Crystal record: TaTi2S4Se2 (P3m1)

This crystal was derived from TaMo2S4Se2 (P3m1) by replacing Mo by Hf, then replacing Hf by Ti.

How was it computed?
VASP relaxed the cell in rev-vdW-DF2, with PBE PAW potentials (S, Ti_sv, Se, Ta_pv), a 500 eV cutoff, Gaussian smearing of 0.1 eV. That geometry also served for the hybrid HSE06+D3(BJ) (VASP) and r2SCAN+D3(BJ) (GPAW).

Computing times, on virtual CPUs of a shared Intel Xeon server
Method | k-points | One run
rev-vdW-DF2 (VASP) | 10×10×2 | not given
r2SCAN+D3(BJ) (GPAW) | 10×10×2 | 3.2 min on 6 CPUs
r2SCAN-L (VASP) | 10×10×2 | not given
HSE06+D3(BJ) (VASP) | 10×10×2 | not given
PBEsol+DMFT (w2dynamics) | 12×12×2 | not given
One run is the wall time to compute the 9-atom cell from scratch, at fixed geometry with those k-points, plus any analysis of its bands, orbitals and charges, which differs between methods. HSE06+D3(BJ) (VASP) takes its exact exchange from every second k-point along each axis. DMFT's k-points and times are for primitive cells, which can have fewer atoms, and one run covers its bands and all the iterations of its loop.

A machine-learned potential finds that this structure, once disturbed, distorts and gains at least 14 meV per atom. The formation energy's elemental references include the S8 molecule. HSE06+D3(BJ) tends to make a metal's bands too wide and its moments too large, so a GGA is often nearer to measurement. The density of states is a broadened average over interpolated bands, and can be 20% or more from the value at the Fermi level itself.

What does the calculation predict?
Formation energy (eV/atom): rev-vdW-DF2 gives −1.136
Volume per atom (Å³): rev-vdW-DF2 gives 20.49
Density of states at E_F (states/eV per atom): rev-vdW-DF2 gives 0.61, HSE06+D3(BJ) gives 0.32, r2SCAN+D3(BJ) gives 0.51

It has no band gap in rev-vdW-DF2, and the states at the Fermi level are mainly Ti d and Ta d. It has none in HSE06+D3(BJ) either. Dynamical mean-field theory (PBEsol+DMFT in w2dynamics; U = 3.7 eV and J = 0.57 eV on Ti d; a static U of 3 eV on S p and 3 eV on Se p) describes the paramagnet at 600 K. Such results depend on U and J, and some true Mott insulators stay metals. The paramagnet is a Fermi liquid. It has a mass enhancement of 1.0 and no large unscreened d moment.

Where are the atoms?
The crystal is trigonal, P3m1 (No. 156), with a = 3.372 Å, c = 18.722 Å. Its sites are S 1a (0, 0, 0.5906), 1a (0, 0, 0.7499), 1b (1/3, 2/3, 0.2757), 1b (1/3, 2/3, 0.4351); Se 1b (1/3, 2/3, 0.0924), 1b (1/3, 2/3, 0.9096); Ti 1a (0, 0, 0.3553), 1b (1/3, 2/3, 0.6699); Ta 1a (0, 0, 0.0011).